Relaxed structures: Ca2PN3

In Ca2PN3, every Ca atom was replaced by Mg or Zn. Each began in the structure of Ca2PN3, and the atoms and the lattice relaxed within its symmetry.

Ca2PN3 (Cmce), relaxed in r2SCAN (VASP):
{"group": "Cmce", "cell": {"a": 5.184, "b": 10.318, "c": 11.274}, "sites": [["Ca", "8f", 0, 0.0529, 0.8578], ["Ca", "8f", 0, 0.1376, 0.4259], ["N", "8e", 0.25, 0.2122, 0.25], ["N", "8f", 0, 0.0892, 0.6403], ["N", "8f", 0, 0.1607, 0.0512], ["P", "8f", 0, 0.2443, 0.6655]]}

Ca2PN3 (Cmce), relaxed in PBEsol (VASP):
{"group": "Cmce", "cell": {"a": 5.175, "b": 10.269, "c": 11.199}, "sites": [["Ca", "8f", 0, 0.0518, 0.8576], ["Ca", "8f", 0, 0.1375, 0.4259], ["N", "8e", 0.25, 0.2102, 0.25], ["N", "8f", 0, 0.0879, 0.6403], ["N", "8f", 0, 0.1598, 0.0488], ["P", "8f", 0, 0.2446, 0.6647]]}

Ca2PN3 (Cmce), relaxed in optPBE-vdW (VASP):
{"group": "Cmce", "cell": {"a": 5.223, "b": 10.376, "c": 11.321}, "sites": [["Ca", "8f", 0, 0.0517, 0.8577], ["Ca", "8f", 0, 0.1373, 0.426], ["N", "8e", 0.25, 0.2095, 0.25], ["N", "8f", 0, 0.089, 0.6409], ["N", "8f", 0, 0.1601, 0.05], ["P", "8f", 0, 0.2448, 0.6652]]}

Mg2PN3 (Cmce), unstable to distortion according to a learned potential, relaxed in PBEsol (VASP):
{"group": "Cmce", "cell": {"a": 5.069, "b": 9.566, "c": 10.031}, "sites": [["Mg", "8f", 0, 0.0367, 0.8583], ["Mg", "8f", 0, 0.1333, 0.4237], ["N", "8e", 0.25, 0.197, 0.25], ["N", "8f", 0, 0.0763, 0.644], ["N", "8f", 0, 0.1588, 0.0282], ["P", "8f", 0, 0.2446, 0.6602]]}

Zn2PN3 (Cmce), unstable to distortion according to a learned potential, relaxed in PBEsol (VASP):
{"group": "Cmce", "cell": {"a": 5.2, "b": 9.408, "c": 9.848}, "sites": [["N", "8e", 0.25, 0.2019, 0.25], ["N", "8f", 0, 0.0673, 0.6566], ["N", "8f", 0, 0.1669, 0.0234], ["P", "8f", 0, 0.2394, 0.6619], ["Zn", "8f", 0, 0.0351, 0.8635], ["Zn", "8f", 0, 0.1307, 0.4149]]}

Zn2PN3 (Cmce), unstable to distortion according to a learned potential, relaxed in optPBE-vdW (VASP):
{"group": "Cmce", "cell": {"a": 5.249, "b": 9.575, "c": 9.996}, "sites": [["N", "8e", 0.25, 0.2011, 0.25], ["N", "8f", 0, 0.0708, 0.6561], ["N", "8f", 0, 0.1658, 0.0262], ["P", "8f", 0, 0.2408, 0.6624], ["Zn", "8f", 0, 0.0368, 0.8634], ["Zn", "8f", 0, 0.1288, 0.415]]}
